ZrSnC2 (P3m1)

This crystal was built from SiC (P63mc) by replacing Si by Sn, then making a 2 + 2 superlattice of Sn and Zr (0001) planes.

How was it computed?
We optimised the atoms and lattice with plane-wave PBE in our DFT code, keeping the symmetry. We then ran the hybrid HSE06 (VASP) on the result. For comparison we relaxed it with the machine-learned potential MACE-MPA-0.

Computing times, on virtual CPUs of a shared Intel Xeon (Granite Rapids) server
Method | k-points | One run
PBE (our DFT code) | 9×9×2 | 42 s on 1 CPU
GLLB-SC (GPAW) | 9×9×2 | not given
HSE06 (VASP) | 5×5×1 | not given
MACE-MPA-0 | n/a | under 1 s on 1 CPU
One run is the wall time to compute the 8-atom cell from scratch, at fixed geometry with those k-points, plus any analysis of its bands, orbitals and charges, which differs between methods.

The HSE06 k-mesh misses a band edge, which was reached by a step of 0.11 eV along the PBE bands. The formation energy's elemental references include diamond-cubic C. In PBE, the conduction edge lies off the points of symmetry and was only roughly located, which at times puts the electron mass 10% or more off.

Where are the atoms?
The crystal is trigonal (P3m1). Its primitive cell in fractional coordinates:
a, b, c = 3.62, 3.62, 11.644 Å; α, β, γ = 90°, 90°, 120°
C 0.3333 0.6667 0.751
C 0.6667 0.3333 0.2473
C 0 0 0.4978
C 0 0 0.9991
Zr 0.3333 0.6667 0.9416
Zr 0 0 0.1894
Sn 0.6667 0.3333 0.4365
Sn 0 0 0.6894

What is known of its stability?
At 0 K, PBE finds no imaginary vibration at the zone centre. In PBE it is unstable against its elements.

What does the calculation predict?
Band gap (eV): PBE gives 1.07, HSE06 gives 1.68
Formation energy (eV/atom): PBE gives 0.242, MACE-MPA-0 gives 0.280
Volume per atom (Å³): PBE gives 16.52, MACE-MPA-0 gives 16.22
Bulk modulus (GPa): PBE gives 132, MACE-MPA-0 gives 142
Harmonic-mean electron mass (m_e): PBE gives 0.664
Harmonic-mean hole mass (m_e): PBE gives 0.37

In PBE the gap is indirect; the valence edge is mainly C p; the conduction edge is mainly Zr d.